Relaxed structures: CaAl2O4

In CaAl2O4, every Ca atom was replaced by Sr or Cd. Each began in the structure of CaAl2O4, and the atoms and the lattice relaxed within its symmetry.

CaAl2O4 (Pnma), relaxed in r2SCAN+D3(BJ):
{"group": "Pnma", "cell": {"a": 8.872, "b": 2.858, "c": 10.279}, "sites": [["Al", "4c", 0.0618, 0.25, 0.6109], ["Al", "4c", 0.0815, 0.25, 0.1028], ["Ca", "4c", 0.2421, 0.25, 0.8439], ["O", "4c", 0.0259, 0.75, 0.2156], ["O", "4c", 0.0776, 0.25, 0.428], ["O", "4c", 0.1145, 0.75, 0.9804], ["O", "4c", 0.2035, 0.75, 0.6534]]}

SrAl2O4 (Pnma), relaxed in PBEsol:
{"group": "Pnma", "cell": {"a": 9.198, "b": 2.913, "c": 10.571}, "sites": [["Al", "4c", 0.0639, 0.25, 0.6071], ["Al", "4c", 0.0786, 0.25, 0.1017], ["O", "4c", 0.0251, 0.75, 0.2144], ["O", "4c", 0.0701, 0.25, 0.4272], ["O", "4c", 0.1105, 0.75, 0.9849], ["O", "4c", 0.2023, 0.75, 0.6443], ["Sr", "4c", 0.2431, 0.25, 0.8432]]}

SrAl2O4 (Pnma), relaxed in r2SCAN+D3(BJ):
{"group": "Pnma", "cell": {"a": 9.193, "b": 2.898, "c": 10.562}, "sites": [["Al", "4c", 0.0637, 0.25, 0.6066], ["Al", "4c", 0.0785, 0.25, 0.1012], ["O", "4c", 0.0252, 0.75, 0.2141], ["O", "4c", 0.0693, 0.25, 0.4274], ["O", "4c", 0.1099, 0.75, 0.9853], ["O", "4c", 0.2018, 0.75, 0.6431], ["Sr", "4c", 0.2431, 0.25, 0.8426]]}

CdAl2O4 (Pnma), relaxed in r2SCAN:
{"group": "Pnma", "cell": {"a": 8.91, "b": 2.852, "c": 10.352}, "sites": [["Al", "4c", 0.0609, 0.25, 0.6126], ["Al", "4c", 0.0833, 0.25, 0.103], ["Cd", "4c", 0.2418, 0.25, 0.8441], ["O", "4c", 0.0276, 0.75, 0.2152], ["O", "4c", 0.0771, 0.25, 0.4295], ["O", "4c", 0.1129, 0.75, 0.9804], ["O", "4c", 0.2027, 0.75, 0.6514]]}

CdAl2O4 (Pnma), relaxed in PBEsol:
{"group": "Pnma", "cell": {"a": 8.907, "b": 2.858, "c": 10.358}, "sites": [["Al", "4c", 0.0611, 0.25, 0.6131], ["Al", "4c", 0.0835, 0.25, 0.1033], ["Cd", "4c", 0.2419, 0.25, 0.8444], ["O", "4c", 0.0277, 0.75, 0.2153], ["O", "4c", 0.0776, 0.25, 0.4296], ["O", "4c", 0.1131, 0.75, 0.98], ["O", "4c", 0.2031, 0.75, 0.6518]]}

CdAl2O4 (Pnma), relaxed in r2SCAN+D3(BJ):
{"group": "Pnma", "cell": {"a": 8.877, "b": 2.844, "c": 10.32}, "sites": [["Al", "4c", 0.061, 0.25, 0.6125], ["Al", "4c", 0.0833, 0.25, 0.103], ["Cd", "4c", 0.2418, 0.25, 0.8439], ["O", "4c", 0.0273, 0.75, 0.2153], ["O", "4c", 0.0773, 0.25, 0.4294], ["O", "4c", 0.1131, 0.75, 0.9804], ["O", "4c", 0.203, 0.75, 0.6514]]}

SrAl2O4 (Pnma), held on the lattice of CaAl2O4, relaxed in r2SCAN:
{"group": "Pnma", "cell": {"a": 8.907, "b": 2.867, "c": 10.313}, "sites": [["Al", "4c", 0.0651, 0.25, 0.6071], ["Al", "4c", 0.0792, 0.25, 0.1022], ["O", "4c", 0.0229, 0.75, 0.216], ["O", "4c", 0.0699, 0.25, 0.427], ["O", "4c", 0.1111, 0.75, 0.9855], ["O", "4c", 0.2053, 0.75, 0.6427], ["Sr", "4c", 0.2432, 0.25, 0.8428]]}

SrAl2O4 (Pnma), held on the lattice of CaAl2O4, relaxed in PBEsol:
{"group": "Pnma", "cell": {"a": 8.893, "b": 2.872, "c": 10.305}, "sites": [["Al", "4c", 0.0655, 0.25, 0.6075], ["Al", "4c", 0.0792, 0.25, 0.1027], ["O", "4c", 0.0227, 0.75, 0.2163], ["O", "4c", 0.0707, 0.25, 0.4267], ["O", "4c", 0.1119, 0.75, 0.9851], ["O", "4c", 0.2057, 0.75, 0.6439], ["Sr", "4c", 0.2432, 0.25, 0.8432]]}

SrAl2O4 (Pnma), held on the lattice of CaAl2O4, relaxed in r2SCAN+D3(BJ):
{"group": "Pnma", "cell": {"a": 8.872, "b": 2.858, "c": 10.279}, "sites": [["Al", "4c", 0.0653, 0.25, 0.6071], ["Al", "4c", 0.0793, 0.25, 0.1023], ["O", "4c", 0.0228, 0.75, 0.2162], ["O", "4c", 0.07, 0.25, 0.4269], ["O", "4c", 0.1113, 0.75, 0.9855], ["O", "4c", 0.2055, 0.75, 0.6427], ["Sr", "4c", 0.2432, 0.25, 0.8427]]}
